Relaxed structures: HfZr3S8

One point defect at a time was put into HfZr3S8: Zr vacancy (site 1 of 3); F interstitial. The perfect cell has 24 atoms. Its lattice was held, and the atoms relaxed.

A neutral Zr vacancy (site 1 of 3) in HfZr3S8 (P1), 24-atom cell, spin-polarized, relaxed in PBEsol:
23
Lattice="0.0058 -6.0736 -5.996 0.0038 -6.0905 6.0131 -6.3615 0.0135 -6.0035" pbc="T T T"
S -4.901 -6.088 -8.589
S -5.741 -11.497 -5.622
S -4.066 -8.564 -5.534
S -5.368 -5.378 -5.531
S -3.912 -2.037 -5.35
Zr -3.72 -10.794 -4.314
Hf -6.115 -1.558 -4.344
Hf -5.873 -7.684 -4.212
Zr -3.536 -4.399 -4.172
S -1.649 -9.268 -3.537
S -1.674 -6.175 -3.415
S -1.412 -3.14 -3.45
S -4.608 -6.185 -2.58
S -4.872 -3.011 -2.617
S -4.796 -9.181 -2.463
Zr -2.823 -7.799 -1.649
Zr -0.409 -4.63 -1.644
S -2.248 -10.18 -0.511
S -0.745 -8.713 -0.437
S -2.361 -5.475 -0.4
S -0.823 -2.372 -0.416
S -1.593 -6.272 2.599
Zr -0.186 -4.738 4.043

A neutral F interstitial in HfZr3S8 (P1), 24-atom cell, spin-polarized, relaxed in PBEsol:
25
Lattice="0.0058 -6.0736 -5.996 0.0038 -6.0905 6.0131 -6.3615 0.0135 -6.0035" pbc="T T T"
S -4.777 -6.194 -8.644
S -2.476 -5.152 -6.617
F -3.521 -9.369 -5.941
S -3.945 -2.372 -5.553
S -5.657 -11.495 -5.499
S -5.798 -5.322 -5.478
S -4.142 -7.014 -5.378
Zr -3.505 -10.874 -4.502
Hf -5.993 -1.64 -4.382
Zr -3.561 -4.727 -4.317
Hf -6.242 -7.655 -4.166
S -1.524 -9.298 -3.536
S -1.597 -6.265 -3.453
S -1.711 -3.189 -3.382
S -4.733 -9.236 -2.877
S -4.82 -3.137 -2.651
S -4.809 -6.242 -2.495
Zr -0.343 -4.681 -1.817
Zr -2.722 -7.887 -1.709
Zr -2.94 -1.648 -1.477
S -2.302 -5.637 -0.577
S -0.693 -2.3 -0.604
S -0.639 -8.481 -0.454
S -1.725 -6.261 2.715
Zr -0.321 -4.709 4.277
